Relaxed structures: Zr2TaNbSi4

Biaxial strain was applied to Zr2TaNbSi4 in the (100) plane. Positive strain is tensile. Indices refer to the conventional cell of the ordered crystal (P2/m). The atoms and the rest of the lattice relaxed, so that the only stress is the imposed one.

Zr2TaNbSi4 (P2/m), relaxed in r2SCAN (VASP):
{"group": "P2/m", "cell": {"a": 6.443, "b": 3.71, "c": 6.459, "beta": 109.3}, "sites": [["Nb", "1a", 0, 0, 0], ["Si", "2m", 0.2552, 0, 0.764], ["Si", "2n", 0.2459, 0.5, 0.2364], ["Ta", "1e", 0.5, 0.5, 0], ["Zr", "1f", 0, 0.5, 0.5], ["Zr", "1g", 0.5, 0, 0.5]]}

Zr2TaNbSi4 (P2/m), relaxed in PBEsol (VASP):
{"group": "P2/m", "cell": {"a": 6.388, "b": 3.682, "c": 6.396, "beta": 109.35}, "sites": [["Nb", "1a", 0, 0, 0], ["Si", "2m", 0.2545, 0, 0.7632], ["Si", "2n", 0.2457, 0.5, 0.2368], ["Ta", "1e", 0.5, 0.5, 0], ["Zr", "1f", 0, 0.5, 0.5], ["Zr", "1g", 0.5, 0, 0.5]]}

Zr2TaNbSi4 (P2/m), -2% biaxial strain in the (100) plane, relaxed in r2SCAN (VASP):
{"group": "P2/m", "cell": {"a": 6.329, "b": 3.636, "c": 6.57, "beta": 108.48}, "sites": [["Nb", "1a", 0, 0, 0], ["Si", "2m", 0.2361, 0, 0.7447], ["Si", "2n", 0.2364, 0.5, 0.2456], ["Ta", "1f", 0, 0.5, 0.5], ["Zr", "1e", 0.5, 0.5, 0], ["Zr", "1g", 0.5, 0, 0.5]]}

Zr2TaNbSi4 (P2/m), -2% biaxial strain in the (100) plane, relaxed in PBEsol (VASP):
{"group": "P2/m", "cell": {"a": 6.268, "b": 3.608, "c": 6.534, "beta": 108.46}, "sites": [["Nb", "1a", 0, 0, 0], ["Si", "2m", 0.2368, 0, 0.7454], ["Si", "2n", 0.2369, 0.5, 0.2455], ["Ta", "1f", 0, 0.5, 0.5], ["Zr", "1e", 0.5, 0.5, 0], ["Zr", "1g", 0.5, 0, 0.5]]}

Zr2TaNbSi4 (P2/m), -1% biaxial strain in the (100) plane, relaxed in r2SCAN (VASP):
{"group": "P2/m", "cell": {"a": 6.394, "b": 3.673, "c": 6.508, "beta": 108.88}, "sites": [["Nb", "1a", 0, 0, 0], ["Si", "2m", 0.2361, 0, 0.7448], ["Si", "2n", 0.2364, 0.5, 0.2458], ["Ta", "1f", 0, 0.5, 0.5], ["Zr", "1e", 0.5, 0.5, 0], ["Zr", "1g", 0.5, 0, 0.5]]}

Zr2TaNbSi4 (P2/m), -1% biaxial strain in the (100) plane, relaxed in PBEsol (VASP):
{"group": "P2/m", "cell": {"a": 6.332, "b": 3.645, "c": 6.464, "beta": 108.89}, "sites": [["Nb", "1a", 0, 0, 0], ["Si", "2m", 0.2368, 0, 0.7454], ["Si", "2n", 0.2368, 0.5, 0.2455], ["Ta", "1f", 0, 0.5, 0.5], ["Zr", "1e", 0.5, 0.5, 0], ["Zr", "1g", 0.5, 0, 0.5]]}

Zr2TaNbSi4 (P2/m), +1% biaxial strain in the (100) plane, relaxed in r2SCAN (VASP):
{"group": "P2/m", "cell": {"a": 6.376, "b": 3.747, "c": 6.523, "beta": 109.76}, "sites": [["Nb", "1a", 0, 0, 0], ["Si", "2m", 0.2552, 0, 0.764], ["Si", "2n", 0.246, 0.5, 0.2363], ["Ta", "1e", 0.5, 0.5, 0], ["Zr", "1f", 0, 0.5, 0.5], ["Zr", "1g", 0.5, 0, 0.5]]}

Zr2TaNbSi4 (P2/m), +1% biaxial strain in the (100) plane, relaxed in PBEsol (VASP):
{"group": "P2/m", "cell": {"a": 6.307, "b": 3.719, "c": 6.46, "beta": 109.88}, "sites": [["Nb", "1a", 0, 0, 0], ["Si", "2m", 0.2545, 0, 0.7632], ["Si", "2n", 0.2458, 0.5, 0.2369], ["Ta", "1e", 0.5, 0.5, 0], ["Zr", "1f", 0, 0.5, 0.5], ["Zr", "1g", 0.5, 0, 0.5]]}

Zr2TaNbSi4 (P2/m), +2% biaxial strain in the (100) plane, relaxed in r2SCAN (VASP):
{"group": "P2/m", "cell": {"a": 6.306, "b": 3.784, "c": 6.587, "beta": 110.27}, "sites": [["Nb", "1a", 0, 0, 0], ["Si", "2m", 0.2551, 0, 0.764], ["Si", "2n", 0.2463, 0.5, 0.2364], ["Ta", "1e", 0.5, 0.5, 0], ["Zr", "1f", 0, 0.5, 0.5], ["Zr", "1g", 0.5, 0, 0.5]]}

Zr2TaNbSi4 (P2/m), +2% biaxial strain in the (100) plane, relaxed in PBEsol (VASP):
{"group": "P2/m", "cell": {"a": 6.229, "b": 3.755, "c": 6.524, "beta": 110.42}, "sites": [["Nb", "1a", 0, 0, 0], ["Si", "2m", 0.2545, 0, 0.7631], ["Si", "2n", 0.246, 0.5, 0.237], ["Ta", "1e", 0.5, 0.5, 0], ["Zr", "1f", 0, 0.5, 0.5], ["Zr", "1g", 0.5, 0, 0.5]]}

Zr2TaNbSi4 (P2/m), +2% biaxial strain in the (100) plane, other dimensions held, relaxed in r2SCAN (VASP):
{"group": "P2/m", "cell": {"a": 6.458, "b": 3.784, "c": 6.587, "beta": 109.66}, "sites": [["Nb", "1a", 0, 0, 0], ["Si", "2m", 0.2556, 0, 0.7647], ["Si", "2n", 0.246, 0.5, 0.2358], ["Ta", "1e", 0.5, 0.5, 0], ["Zr", "1f", 0, 0.5, 0.5], ["Zr", "1g", 0.5, 0, 0.5]]}

Zr2TaNbSi4 (P2/m), +2% biaxial strain in the (100) plane, other dimensions held, relaxed in PBEsol (VASP):
{"group": "P2/m", "cell": {"a": 6.402, "b": 3.755, "c": 6.524, "beta": 109.71}, "sites": [["Nb", "1a", 0, 0, 0], ["Si", "2m", 0.255, 0, 0.764], ["Si", "2n", 0.2457, 0.5, 0.2362], ["Ta", "1e", 0.5, 0.5, 0], ["Zr", "1f", 0, 0.5, 0.5], ["Zr", "1g", 0.5, 0, 0.5]]}
